Relaxed structures: CrWB8

In CrWB8 at 8 GPa, every W atom was replaced by V, Fe or Mo. Each began in the structure of CrWB8, and the atoms and the lattice relaxed at 8 GPa within its symmetry.

VCrB8 (Pmn21), at 8 GPa, relaxed in r2SCAN (VASP):
{"group": "Pmn2_1", "cell": {"a": 2.832, "b": 10.936, "c": 4.732}, "sites": [["B", "2a", 0, 0.2838, 0.7791], ["B", "2a", 0, 0.3071, 0.1615], ["B", "2a", 0, 0.4412, 0.8384], ["B", "2a", 0, 0.4648, 0.2237], ["B", "2a", 0, 0.7868, 0.7734], ["B", "2a", 0, 0.8095, 0.1647], ["B", "2a", 0, 0.9422, 0.8351], ["B", "2a", 0, 0.9647, 0.2235], ["Cr", "2a", 0, 0.1233, 0.0004], ["V", "2a", 0, 0.6266, 0.0001]]}

VCrB8 (Pmn21), at 8 GPa, relaxed in PBEsol (GPAW):
{"group": "Pmn2_1", "cell": {"a": 2.808, "b": 10.947, "c": 4.711}, "sites": [["B", "2a", 0, 0.2837, 0.78], ["B", "2a", 0, 0.3072, 0.1609], ["B", "2a", 0, 0.4408, 0.8387], ["B", "2a", 0, 0.4648, 0.2232], ["B", "2a", 0, 0.7871, 0.7735], ["B", "2a", 0, 0.8098, 0.1645], ["B", "2a", 0, 0.9422, 0.8356], ["B", "2a", 0, 0.9646, 0.2232], ["Cr", "2a", 0, 0.1233, 0.0004], ["V", "2a", 0, 0.6267, 0.0001]]}

CrFeB8 (Pmn21), at 8 GPa, relaxed in r2SCAN (VASP):
{"group": "Pmn2_1", "cell": {"a": 2.908, "b": 10.62, "c": 4.563}, "sites": [["B", "2a", 0, 0.2852, 0.7596], ["B", "2a", 0, 0.3125, 0.1656], ["B", "2a", 0, 0.441, 0.8374], ["B", "2a", 0, 0.467, 0.2424], ["B", "2a", 0, 0.78, 0.7661], ["B", "2a", 0, 0.8085, 0.1596], ["B", "2a", 0, 0.938, 0.837], ["B", "2a", 0, 0.9681, 0.2331], ["Cr", "2a", 0, 0.1276, 0.9974], ["Fe", "2a", 0, 0.6222, 0.0018]]}

CrFeB8 (Pmn21), at 8 GPa, relaxed in PBEsol (GPAW):
{"group": "Pmn2_1", "cell": {"a": 2.893, "b": 10.636, "c": 4.536}, "sites": [["B", "2a", 0, 0.2845, 0.7579], ["B", "2a", 0, 0.3121, 0.164], ["B", "2a", 0, 0.4403, 0.8392], ["B", "2a", 0, 0.4667, 0.2442], ["B", "2a", 0, 0.7804, 0.7647], ["B", "2a", 0, 0.8094, 0.1595], ["B", "2a", 0, 0.9381, 0.837], ["B", "2a", 0, 0.9685, 0.2339], ["Cr", "2a", 0, 0.1276, 0.9973], ["Fe", "2a", 0, 0.6222, 0.0022]]}

CrMoB8 (Pmn21), at 8 GPa, relaxed in r2SCAN (VASP):
{"group": "Pmn2_1", "cell": {"a": 2.883, "b": 11.141, "c": 4.803}, "sites": [["B", "2a", 0, 0.2799, 0.7881], ["B", "2a", 0, 0.3009, 0.1616], ["B", "2a", 0, 0.4384, 0.8391], ["B", "2a", 0, 0.459, 0.2098], ["B", "2a", 0, 0.794, 0.7743], ["B", "2a", 0, 0.8142, 0.1689], ["B", "2a", 0, 0.9449, 0.8335], ["B", "2a", 0, 0.9654, 0.2244], ["Cr", "2a", 0, 0.1214, 0.0002], ["Mo", "2a", 0, 0.6283, 0.0001]]}

CrMoB8 (Pmn21), at 8 GPa, relaxed in PBEsol (GPAW):
{"group": "Pmn2_1", "cell": {"a": 2.859, "b": 11.132, "c": 4.777}, "sites": [["B", "2a", 0, 0.2802, 0.7883], ["B", "2a", 0, 0.301, 0.1619], ["B", "2a", 0, 0.4387, 0.8386], ["B", "2a", 0, 0.4593, 0.2102], ["B", "2a", 0, 0.7939, 0.7744], ["B", "2a", 0, 0.8139, 0.169], ["B", "2a", 0, 0.9451, 0.8334], ["B", "2a", 0, 0.9653, 0.224], ["Cr", "2a", 0, 0.1215, 0.0001], ["Mo", "2a", 0, 0.6283, 0.0002]]}
